Crystal record: PdPtBiSn (P-6m2)

PdPtBiSn was modelled from Pd2BiSb (P-6m2; itself made from BiPd by substitution) by replacing Sb by Sn, then making a 2 + 2 superlattice of Pd and Pt (0001) planes.

How was it computed?
Structure relaxed by PBE in the program VASP. Relaxed separately: the machine-learned potential PET-OMAD-S.

Computing times, on virtual CPUs of a shared Intel Xeon (Granite Rapids) server
Method | k-points | One run
PBE (VASP) | 10×10×3 | 2.5 min on 1 CPU
PET-OMAD-S | n/a | under 1 s on 1 CPU
One run is the wall time to compute the 8-atom cell from scratch, at fixed geometry with those k-points, plus any analysis of its bands, orbitals and charges, which differs between methods.

The density of states is a broadened average over interpolated bands, and can be 20% or more from the value at the Fermi level itself. A review of the runs doubts the density of states from PBE (VASP), as the k-mesh, or the interpolation on it, may be too coarse.

Where are the atoms?
data_PdPtBiSn
_symmetry_space_group_name_H-M 'P-6m2'
_symmetry_Int_Tables_number 187
_cell_length_a 4.262
_cell_length_b 4.262
_cell_length_c 11.257
_cell_angle_alpha 90
_cell_angle_beta 90
_cell_angle_gamma 120
loop_
_atom_site_label
_atom_site_fract_x
_atom_site_fract_y
_atom_site_fract_z
Pt1 0.6667 0.3333 0.1284
Pd1 0.6667 0.3333 0.3726
Sn1 0 0 0.248
Bi1 0.3333 0.6667 0
Bi2 0.3333 0.6667 0.5

What does the calculation predict?
Property | PBE | PET-OMAD-S
Formation energy (eV/atom) | −0.389 | −0.413
Volume per atom (Å³) | 22.13 | 21.10
Bulk modulus (GPa) | n/a | 113
Density of states within 0.4 eV of E_F (states/eV per atom) | 0.49 | n/a

It has no band gap in PBE.

What is known of its stability?
At 0 K, PET-OMAD-S finds no imaginary vibration in a supercell of 32 atoms.